Triclinic Rb2PbHfSe4 from first principles

This crystal was derived from K2PbHfSe4 (P2/m) by replacing K by Rb, then rearranging the Hf and Pb atoms into a pattern of space group P1.

r2SCAN: meta-GGA DFT (VASP), gave the structure
G0W0@r2SCAN: many-body GW (VASP), at the r2SCAN geometry

Computing times, on virtual CPUs of a shared AMD EPYC server
Method | k-points | One run
r2SCAN (VASP) | 3×3×2 | not given
r2SCAN (GPAW) | 3×3×2 | 66 min on 8 CPUs
MVS (VASP) | 3×3×2 | not given
B3PW91 (VASP) | 2×2×1 | not given
HSE06 (VASP) | 2×2×1 | not given
G0W0@r2SCAN (VASP) | 2×2×2 | not given
evGW0@r2SCAN (VASP) | 2×1×1 | not given
One run is the wall time to compute the 24-atom cell from scratch, at fixed geometry with those k-points, plus any analysis of its bands, orbitals and charges, which differs between methods.

The G0W0@r2SCAN gap is rough, as its basis and k-mesh aren't fully converged. Spin-orbit coupling is left out of the properties listed below, though the crystal holds Pb.

The crystal is triclinic (P1). Its primitive cell in POSCAR format:
Rb2PbHfSe4
1.0
7.2291 -4.1635 -0.094
-2.2933 4.1805 7.9024
-7.3648 -8.5735 0.158
Rb Se Hf Pb
6 12 3 3
Direct
0.005 0.0009 0.003
0.3302 0.9976 0.3173
0.669 0.9952 0.6857
0.1647 0.9972 0.6578
0.5065 0.0117 0.0199
0.8243 0.996 0.3162
0.3747 0.6796 0.1486
0.6942 0.7041 0.4737
0.0635 0.6958 0.8487
0.6215 0.3113 0.8724
0.9747 0.3205 0.1685
0.2658 0.2964 0.4728
0.1275 0.3146 0.8672
0.433 0.3239 0.1718
0.7618 0.27 0.5128
0.5608 0.7034 0.8602
0.8786 0.6822 0.1362
0.2491 0.7054 0.4725
0.5033 0.5067 0.0014
0.9991 0.5036 0.9994
0.3369 0.5058 0.3359
0.8331 0.493 0.3384
0.1615 0.4935 0.6614
0.661 0.4917 0.6582

Property | r2SCAN | G0W0@r2SCAN
Band gap (eV) | 1.18 | 1.95
Formation energy (eV/atom) | −1.333 | n/a
Volume per atom (Å³) | 30.44 | n/a

In r2SCAN the gap is indirect; the valence edge is mainly Se p and Pb s; the conduction edge is mainly Hf d. The self-consistent evGW0@r2SCAN in the program VASP gives a band gap of 2.06 eV.

At 0 K, the machine-learned potential PET-MAD-S 1.6 finds no imaginary vibration in a supercell of 48 atoms. In r2SCAN another ordering, of space group P-1, lies 19 meV/atom lower.